Cubic MgHfRuCu from first principles

MgHfRuCu was built from MgHfRuRh (F-43m) by replacing Rh by Cu.

How was it computed?
r2SCAN: meta-GGA DFT (our DFT code), gave the structure
HSE06: hybrid DFT (our DFT code), relaxed for itself

Computing times, on virtual CPUs of a shared Intel Xeon server
Method | k-points | One run
r2SCAN (our DFT code) | 11×11×11 | 62 s on 1 CPU
rSCAN (GPAW) | 11×11×11 | not given
HSE06 (our DFT code) | 9×9×9 | 59 s on 6 CPUs
One run is the wall time to compute the 4-atom cell from scratch, at fixed geometry with those k-points, plus any analysis of its bands, orbitals and charges, which differs between methods.

The plasma energy is the unscreened one, from the bands' slopes on the Fermi surface, which was sampled on a fine grid of its own, and not on the k-mesh. It is not the plasmon's energy, which is shifted by transitions between bands. Among metals that have been measured, Drude fits to optical data mostly come within 10% of such values for simple and noble metals. They are up to about 40% lower for transition metals and their compounds, and lower still for strongly correlated ones. Spin-orbit coupling can matter with Hf: in tests on metals with 5d elements, it lowered the plasma energy by 5% typically and 17% at most. The resistivity is only the part that phonons cause in a perfect, ordered crystal, by the Boltzmann equation with harmonic phonons and no thermal expansion. In tests, half of 74 compounds measured 1.1 to 2 times r2SCAN's value, or 1.2 to 2.1 times PBEsol's, in part from their defects. A quarter measured more, carbides often several times as much, and a few about a third less than was computed. Spin-orbit coupling is left out, and can matter with Hf: in tests with Ta, W, Re, Ir and Pt, leaving it out put the resistivity 4 to 36% low. HSE06 tends to make a metal's bands too wide and its moments too large, so a GGA is often nearer to measurement.

What does the calculation predict?
Method | Formation energy (eV/atom) | Volume per atom (Å³) | Resistivity from phonons at 300 K (mean over directions), in μΩ cm | Drude plasma energy (mean over directions), in eV
r2SCAN | −0.254 | 15.83 | 16.8 | 5.34
HSE06 | −0.280 | 15.97 | n/a | n/a

It has no band gap in r2SCAN, and the states at the Fermi level are mainly Hf d and Ru d. It has none in HSE06 either.

What is known of its stability?
At 0 K, r2SCAN finds no imaginary vibration in a supercell of 256 atoms.

Where are the atoms?
The crystal is cubic (F-43m). Its primitive cell in JSON:
{"lattice_angstrom": [[0.0, 3.1637, 3.1637], [3.1637, 0.0, 3.1637], [3.1637, 3.1637, 0.0]], "species": ["Mg", "Ru", "Cu", "Hf"], "fractional": [[0.0, 0.0, 0.0], [0.75, 0.75, 0.75], [0.25, 0.25, 0.25], [0.5, 0.5, 0.5]]}